Relaxed structures: HfTaTi2Si4

In HfTaTi2Si4, every Hf atom was replaced by Zr or Nb. Each began in the structure of HfTaTi2Si4, and the atoms and the lattice relaxed within its symmetry.

HfTaTi2Si4 (Pmmm), unstable to distortion according to a learned potential, relaxed in r2SCAN (VASP):
{"group": "Pmmm", "cell": {"a": 3.644, "b": 4.499, "c": 7.57}, "sites": [["Hf", "1b", 0.5, 0, 0], ["Si", "2q", 0, 0, 0.2596], ["Si", "2t", 0.5, 0.5, 0.2501], ["Ta", "1g", 0, 0.5, 0.5], ["Ti", "1d", 0.5, 0, 0.5], ["Ti", "1e", 0, 0.5, 0]]}

HfTaTi2Si4 (Pmmm), unstable to distortion according to a learned potential, relaxed in rev-vdW-DF2 (VASP):
{"group": "Pmmm", "cell": {"a": 3.644, "b": 4.511, "c": 7.578}, "sites": [["Hf", "1b", 0.5, 0, 0], ["Si", "2q", 0, 0, 0.2603], ["Si", "2t", 0.5, 0.5, 0.2495], ["Ta", "1g", 0, 0.5, 0.5], ["Ti", "1d", 0.5, 0, 0.5], ["Ti", "1e", 0, 0.5, 0]]}

ZrTaTi2Si4 (Pmmm), unstable to distortion according to a learned potential, relaxed in r2SCAN (VASP):
{"group": "Pmmm", "cell": {"a": 3.655, "b": 4.513, "c": 7.605}, "sites": [["Si", "2q", 0, 0, 0.2618], ["Si", "2t", 0.5, 0.5, 0.2521], ["Ta", "1g", 0, 0.5, 0.5], ["Ti", "1d", 0.5, 0, 0.5], ["Ti", "1e", 0, 0.5, 0], ["Zr", "1b", 0.5, 0, 0]]}

ZrTaTi2Si4 (Pmmm), unstable to distortion according to a learned potential, relaxed in PBEsol (GPAW):
{"group": "Pmmm", "cell": {"a": 3.63, "b": 4.445, "c": 7.611}, "sites": [["Si", "2q", 0, 0, 0.2612], ["Si", "2t", 0.5, 0.5, 0.2514], ["Ta", "1g", 0, 0.5, 0.5], ["Ti", "1d", 0.5, 0, 0.5], ["Ti", "1e", 0, 0.5, 0], ["Zr", "1b", 0.5, 0, 0]]}

NbTaTi2Si4 (Pmmm), relaxed in r2SCAN (VASP):
{"group": "Pmmm", "cell": {"a": 3.567, "b": 4.514, "c": 7.5}, "sites": [["Nb", "1b", 0.5, 0, 0], ["Si", "2q", 0, 0, 0.255], ["Si", "2t", 0.5, 0.5, 0.2461], ["Ta", "1g", 0, 0.5, 0.5], ["Ti", "1d", 0.5, 0, 0.5], ["Ti", "1e", 0, 0.5, 0]]}

NbTaTi2Si4 (Pmmm), relaxed in PBEsol (GPAW):
{"group": "Pmmm", "cell": {"a": 3.541, "b": 4.469, "c": 7.512}, "sites": [["Nb", "1b", 0.5, 0, 0], ["Si", "2q", 0, 0, 0.2548], ["Si", "2t", 0.5, 0.5, 0.2456], ["Ta", "1g", 0, 0.5, 0.5], ["Ti", "1d", 0.5, 0, 0.5], ["Ti", "1e", 0, 0.5, 0]]}

NbTaTi2Si4 (Pmmm), relaxed in rev-vdW-DF2 (VASP):
{"group": "Pmmm", "cell": {"a": 3.564, "b": 4.526, "c": 7.514}, "sites": [["Nb", "1b", 0.5, 0, 0], ["Si", "2q", 0, 0, 0.2554], ["Si", "2t", 0.5, 0.5, 0.2454], ["Ta", "1g", 0, 0.5, 0.5], ["Ti", "1d", 0.5, 0, 0.5], ["Ti", "1e", 0, 0.5, 0]]}
